Crystal record: Cr2Fe3O8 (Cmce)

The starting structure is that of Mn3V2O8 (Cmce), with V replaced by Cr, and Mn replaced by Fe.

VASP relaxed the atoms and the lattice in PBE+U, with PBE PAW potentials (O, Cr_pv, Fe_pv), a 520 eV cutoff, Gaussian smearing of 0.05 eV, U = 3.7 eV on Cr d, U = 5.3 eV on Fe d and 4×4×3 k-points along the computed cell's own vectors. r2SCAN was run once at that geometry, with no U, from the same starting spins. Its potential for Cr has the 3p shell in the core. The spins are collinear and spin–orbit coupling is left out, so no moment has an orbital part. An atom's moment is the part within a sphere round it, so the atoms' moments needn't add up to the cell's. In a test, such moments on V to Ni lay typically 0.2 to 0.4 μB from measured ordered moments. In a test, a search of spin orders like the one below ended with antiparallel spins for three in four known antiferromagnets, and with parallel ones for seven in eight ferromagnets.

Computing times, on virtual CPUs of a shared server
Method | k-points | Work | Runs | Total CPU time
PBE+U (VASP) | 4×4×3 | 1 cell of 26 atoms, relaxed | 21 | 27 h
r2SCAN (VASP) | 4×4×3 | 1 cell of 26 atoms, fixed geometry | 1 | 1.8 h
A total includes any relaxation, mostly from another method's geometry, and further runs for band edges, spin states, other properties or references, whose cells and meshes can differ.

The PBE+U formation energy is against the pure elements, each relaxed by the same method but with no U on Cr or Fe. It includes the fitted corrections of Wang et al. (2021) that the Materials Project uses: −0.687 eV for each O, −1.999 eV for each Cr and −2.256 eV for each Fe. In a test on known compounds, such values lay typically 0.05 eV per atom from measured enthalpies, and over 0.18 in one case of ten. It doesn't show whether the crystal is stable against other compounds.

The crystal is orthorhombic (Cmce). Its 26-atom cell in extended XYZ format, in Å:
26
Lattice="3.0455 -5.8018 0 3.0455 5.8018 0 0 0 8.4109" pbc="T T T"
O 1.431 -1.384 4.109
O 1.431 1.38 4.288
O 1.613 1.38 8.315
O 1.613 -1.384 0.083
O 4.658 1.38 4.288
O 4.658 -1.384 4.109
O 4.477 -1.384 0.083
O 4.477 1.38 8.315
O 3.045 0.042 6.308
O 3.045 -0.046 2.089
O 3.045 -2.972 6.465
O 3.045 2.968 1.933
O 3.045 -2.834 2.259
O 3.045 5.756 2.102
O 3.045 -5.76 6.295
O 3.045 2.83 6.138
Cr 3.045 4.345 5.152
Cr 3.045 -4.349 3.245
Cr 3.045 1.453 0.947
Cr 3.045 -1.457 7.45
Fe 1.522 -1.529 2.096
Fe 1.522 1.525 6.301
Fe 4.568 -1.529 2.096
Fe 4.568 1.525 6.301
Fe 3.045 -0.002 4.199
Fe 3.045 5.8 8.404

Spin moments in μB, in the same order of atoms:
PBE+U: 0.12 0.12 0.12 0.12 0.12 0.12 0.12 0.12 0.16 0.16 0.17 0.17 0.17 0.16 0.16 0.17 −1.81 −1.81 −1.81 −1.81 4.26 4.26 4.26 4.26 3.77 3.77
r2SCAN: 0.15 0.15 0.15 0.15 0.15 0.15 0.15 0.15 0.21 0.21 0.19 0.19 0.19 0.21 0.21 0.19 −1.71 −1.71 −1.71 −1.71 3.99 3.99 3.99 3.99 3.85 3.85

Property | Method and value
Net spin moment of the 26-atom cell | PBE+U gives 20.00 μB, r2SCAN gives 20.01 μB
Formation energy | PBE+U gives −1.732 eV/atom
Volume | PBE+U gives 11.43 Å³ per atom

In PBE+U the state given has antiparallel spins that don't cancel, and a gap at the computed k-points. Its spins started with sizes of 4 μB on Cr and 5 μB on Fe. The crystal was first relaxed from a start with parallel spins, and two other patterns of signs were then tried at that geometry. The lower lay 64 meV per atom of Cr or Fe below the first state, so it was relaxed in its turn and was taken further. The first had parallel spins, with a net moment of 36.00 μB for this cell. An order that wasn't tried may lie lower. While the symmetry was kept, the lowest of these states had partly filled d levels and no gap. So it was relaxed again with no symmetry, which lets the d orbitals fill otherwise. That lowered it by 16 meV per atom, and gave the structure and values here. The orders weren't compared again. Any distortions of under 0.02 Å were then averaged out.